Relaxed structures: K2HgBr3Cl

In K2HgBr3Cl, every K atom was replaced by Na, Rb or Cs. Each began in the structure of K2HgBr3Cl, and the atoms and the lattice relaxed within its symmetry.

K2HgBr3Cl (Cm), relaxed in r2SCAN+SOC (our DFT code):
{"group": "Cm", "cell": {"a": 14.95, "b": 4.364, "c": 8.218, "beta": 120.62}, "sites": [["Br", "2a", 0.1628, 0.5, 0.1183], ["Br", "2a", 0.3366, 0, 0.8914], ["Br", "2a", 0.4722, 0.5, 0.6722], ["Cl", "2a", 0.0246, 0, 0.3262], ["Hg", "2a", 0.0018, 0, 0.0081], ["K", "2a", 0.1522, 0.5, 0.6836], ["K", "2a", 0.3499, 0, 0.3002]]}

K2HgBr3Cl (Cm), relaxed in HSE06 (our DFT code):
{"group": "Cm", "cell": {"a": 15.214, "b": 4.441, "c": 8.18, "beta": 120.65}, "sites": [["Br", "2a", 0.0239, 0, 0.3234], ["Br", "2a", 0.1642, 0.5, 0.1152], ["Br", "2a", 0.3366, 0, 0.8754], ["Cl", "2a", 0.4788, 0.5, 0.6787], ["Hg", "2a", 0.498, 0.5, 0.9919], ["K", "2a", 0.1537, 0.5, 0.7046], ["K", "2a", 0.3448, 0, 0.3108]]}

K2HgBr3Cl (Cm), relaxed in LDA (CP2K):
{"group": "Cm", "cell": {"a": 13.836, "b": 4.187, "c": 8.226, "beta": 119.27}, "sites": [["Br", "2a", 0.0394, 0, 0.34], ["Br", "2a", 0.1616, 0.5, 0.0835], ["Br", "2a", 0.339, 0, 0.9101], ["Cl", "2a", 0.4655, 0.5, 0.6607], ["Hg", "2a", 0.4983, 0.5, 0.991], ["K", "2a", 0.1466, 0.5, 0.6873], ["K", "2a", 0.3495, 0, 0.3274]]}

Na2HgBr3Cl (Cm), unstable to distortion according to a learned potential, relaxed in PBEsol (our DFT code) (doubtful: two programs disagree under PBEsol):
{"group": "Cm", "cell": {"a": 13.979, "b": 4.122, "c": 8.197, "beta": 121.38}, "sites": [["Br", "2a", 0.0217, 0, 0.3279], ["Br", "2a", 0.1815, 0.5, 0.1342], ["Br", "2a", 0.3187, 0, 0.8597], ["Cl", "2a", 0.488, 0.5, 0.6893], ["Hg", "2a", 0.4984, 0.5, 0.9967], ["Na", "2a", 0.1423, 0.5, 0.7461], ["Na", "2a", 0.3493, 0, 0.2462]]}

Na2HgBr3Cl (Cm), unstable to distortion according to a learned potential, relaxed in r2SCAN+SOC (our DFT code):
{"group": "Cm", "cell": {"a": 14.139, "b": 4.169, "c": 8.282, "beta": 120.98}, "sites": [["Br", "2a", 0.0173, 0, 0.3196], ["Br", "2a", 0.1856, 0.5, 0.1413], ["Br", "2a", 0.3144, 0, 0.8522], ["Cl", "2a", 0.4925, 0.5, 0.6991], ["Hg", "2a", 0.4987, 0.5, 0.9976], ["Na", "2a", 0.1451, 0.5, 0.7563], ["Na", "2a", 0.3464, 0, 0.234]]}

Na2HgBr3Cl (Cm), unstable to distortion according to a learned potential, relaxed in HSE06 (our DFT code):
{"group": "Cm", "cell": {"a": 14.182, "b": 4.264, "c": 8.446, "beta": 116.58}, "sites": [["Br", "2a", 0.0024, 0, 0.7056], ["Br", "2a", 0.1816, 0.5, 0.1481], ["Br", "2a", 0.3181, 0, 0.8583], ["Cl", "2a", 0.4883, 0.5, 0.276], ["Hg", "2a", 0.0012, 0, 0.002], ["Na", "2a", 0.1666, 0.5, 0.7913], ["Na", "2a", 0.3418, 0, 0.2187]]}

Na2HgBr3Cl (Cm), unstable to distortion according to a learned potential, relaxed in LDA (CP2K):
{"group": "Cm", "cell": {"a": 13.767, "b": 3.993, "c": 8.093, "beta": 123.02}, "sites": [["Br", "2a", 0.0361, 0, 0.3442], ["Br", "2a", 0.1803, 0.5, 0.1204], ["Br", "2a", 0.3191, 0, 0.8732], ["Cl", "2a", 0.4728, 0.5, 0.6645], ["Hg", "2a", 0.4969, 0.5, 0.9915], ["Na", "2a", 0.136, 0.5, 0.7278], ["Na", "2a", 0.3588, 0, 0.2784]]}

Rb2HgBr3Cl (Cm), unstable to distortion according to a learned potential, relaxed in PBEsol (our DFT code) (doubtful: two programs disagree under PBEsol):
{"group": "Cm", "cell": {"a": 15.158, "b": 4.452, "c": 8.168, "beta": 119.59}, "sites": [["Br", "2a", 0.1539, 0.5, 0.1198], ["Br", "2a", 0.3454, 0, 0.8915], ["Br", "2a", 0.4792, 0.5, 0.6775], ["Cl", "2a", 0.0188, 0, 0.3228], ["Hg", "2a", 0.0013, 0, 0.0084], ["Rb", "2a", 0.1569, 0.5, 0.6752], ["Rb", "2a", 0.3446, 0, 0.3049]]}

Rb2HgBr3Cl (Cm), unstable to distortion according to a learned potential, relaxed in r2SCAN+SOC (our DFT code):
{"group": "Cm", "cell": {"a": 15.413, "b": 4.531, "c": 8.195, "beta": 119.62}, "sites": [["Br", "2a", 0.1564, 0.5, 0.1271], ["Br", "2a", 0.3427, 0, 0.8863], ["Br", "2a", 0.4805, 0.5, 0.6818], ["Cl", "2a", 0.0176, 0, 0.3185], ["Hg", "2a", 0.0015, 0, 0.0084], ["Rb", "2a", 0.1569, 0.5, 0.6716], ["Rb", "2a", 0.3444, 0, 0.3062]]}

Rb2HgBr3Cl (Cm), unstable to distortion according to a learned potential, relaxed in HSE06 (our DFT code):
{"group": "Cm", "cell": {"a": 15.685, "b": 4.605, "c": 8.156, "beta": 119.76}, "sites": [["Br", "2a", 0.0159, 0, 0.3142], ["Br", "2a", 0.159, 0.5, 0.1202], ["Br", "2a", 0.3423, 0, 0.8641], ["Cl", "2a", 0.4854, 0.5, 0.6853], ["Hg", "2a", 0.4981, 0.5, 0.9911], ["Rb", "2a", 0.1586, 0.5, 0.6971], ["Rb", "2a", 0.3407, 0, 0.3281]]}

Cs2HgBr3Cl (started in Cm), unstable to distortion according to a learned potential, relaxed in PBEsol (our DFT code) (doubtful: it relaxed to a cell whose proportions differ from the given one's by over 8%):
{"group": "Imm2", "cell": {"a": 4.631, "b": 13.825, "c": 8.104}, "sites": [["Br", "2a", 0, 0, 0.6985], ["Br", "4d", 0, 0.352, 0.5176], ["Cl", "2a", 0, 0, 0.3064], ["Cs", "4d", 0, 0.338, 0.9757], ["Hg", "2a", 0, 0, 0.0085]]}

Cs2HgBr3Cl (Cm), unstable to distortion according to a learned potential, relaxed in r2SCAN+SOC (our DFT code):
{"group": "Cm", "cell": {"a": 16.295, "b": 4.735, "c": 8.144, "beta": 119.95}, "sites": [["Br", "2a", 0.15, 0.5, 0.1644], ["Br", "2a", 0.35, 0, 0.865], ["Br", "2a", 0.4998, 0.5, 0.7019], ["Cl", "2a", 0.0001, 0, 0.3024], ["Cs", "2a", 0.1618, 0.5, 0.6408], ["Cs", "2a", 0.3382, 0, 0.317], ["Hg", "2a", 0, 0, 0.0084]]}

Cs2HgBr3Cl (Cm), unstable to distortion according to a learned potential, relaxed in HSE06 (our DFT code):
{"group": "Cm", "cell": {"a": 16.425, "b": 4.808, "c": 8.141, "beta": 119.7}, "sites": [["Br", "2a", 0.1525, 0.5, 0.1681], ["Br", "2a", 0.3475, 0, 0.8634], ["Br", "2a", 0.4999, 0.5, 0.704], ["Cl", "2a", 0.0001, 0, 0.3007], ["Cs", "2a", 0.1635, 0.5, 0.6411], ["Cs", "2a", 0.3365, 0, 0.314], ["Hg", "2a", 0, 0, 0.0087]]}

Cs2HgBr3Cl (Cm), unstable to distortion according to a learned potential, relaxed in LDA (CP2K):
{"group": "Cm", "cell": {"a": 15.747, "b": 4.529, "c": 8.079, "beta": 120.86}, "sites": [["Br", "2a", 0, 0, 0.3052], ["Br", "2a", 0.1463, 0.5, 0.1275], ["Br", "2a", 0.3537, 0, 0.8349], ["Cl", "2a", 0, 0, 0.6899], ["Cs", "2a", 0.1612, 0.5, 0.687], ["Cs", "2a", 0.3387, 0, 0.3645], ["Hg", "2a", 0.5, 0.5, 0.991]]}

Rb2HgBr3Cl (Cm), held on the lattice of K2HgBr3Cl, relaxed in r2SCAN (our DFT code) (doubtful: two programs disagree under PBEsol):
{"group": "Cm", "cell": {"a": 14.934, "b": 4.356, "c": 8.247, "beta": 120.66}, "sites": [["Br", "2a", 0.1564, 0.5, 0.1125], ["Br", "2a", 0.3432, 0, 0.8974], ["Br", "2a", 0.4697, 0.5, 0.6715], ["Cl", "2a", 0.0273, 0, 0.3289], ["Hg", "2a", 0.0015, 0, 0.0085], ["Rb", "2a", 0.1529, 0.5, 0.6727], ["Rb", "2a", 0.349, 0, 0.3086]]}

Rb2HgBr3Cl (Cm), held on the lattice of K2HgBr3Cl, relaxed in PBEsol (our DFT code) (doubtful: two programs disagree under PBEsol):
{"group": "Cm", "cell": {"a": 14.71, "b": 4.308, "c": 8.179, "beta": 120.38}, "sites": [["Br", "2a", 0.1547, 0.5, 0.1083], ["Br", "2a", 0.3449, 0, 0.9003], ["Br", "2a", 0.4701, 0.5, 0.6694], ["Cl", "2a", 0.0271, 0, 0.3313], ["Hg", "2a", 0.0014, 0, 0.0087], ["Rb", "2a", 0.1538, 0.5, 0.6735], ["Rb", "2a", 0.3481, 0, 0.3085]]}

Rb2HgBr3Cl (Cm), held on the lattice of K2HgBr3Cl, relaxed in r2SCAN+SOC (our DFT code):
{"group": "Cm", "cell": {"a": 14.946, "b": 4.364, "c": 8.219, "beta": 120.62}, "sites": [["Br", "2a", 0.0291, 0, 0.3274], ["Br", "2a", 0.1569, 0.5, 0.1043], ["Br", "2a", 0.3435, 0, 0.8854], ["Cl", "2a", 0.4738, 0.5, 0.6722], ["Hg", "2a", 0.4985, 0.5, 0.9915], ["Rb", "2a", 0.1514, 0.5, 0.6915], ["Rb", "2a", 0.3467, 0, 0.3278]]}

Rb2HgBr3Cl (Cm), held on the lattice of K2HgBr3Cl, relaxed in HSE06 (our DFT code):
{"group": "Cm", "cell": {"a": 15.206, "b": 4.442, "c": 8.186, "beta": 120.62}, "sites": [["Br", "2a", 0.1567, 0.5, 0.1243], ["Br", "2a", 0.3426, 0, 0.8886], ["Br", "2a", 0.4764, 0.5, 0.6775], ["Cl", "2a", 0.0214, 0, 0.3229], ["Hg", "2a", 0.0016, 0, 0.0086], ["Rb", "2a", 0.1555, 0.5, 0.6722], ["Rb", "2a", 0.3457, 0, 0.3059]]}

Rb2HgBr3Cl (Cm), held on the lattice of K2HgBr3Cl, relaxed in LDA (CP2K) (doubtful: it relaxed to a cell whose proportions differ from the given one's by over 8%):
{"group": "Cm", "cell": {"a": 13.646, "b": 4.189, "c": 8.252, "beta": 118.87}, "sites": [["Br", "2a", 0.1558, 0.5, 0.0745], ["Br", "2a", 0.3435, 0, 0.9288], ["Br", "2a", 0.4537, 0.5, 0.6606], ["Cl", "2a", 0.0409, 0, 0.3406], ["Hg", "2a", 0.0017, 0, 0.01], ["Rb", "2a", 0.1555, 0.5, 0.6636], ["Rb", "2a", 0.3488, 0, 0.322]]}
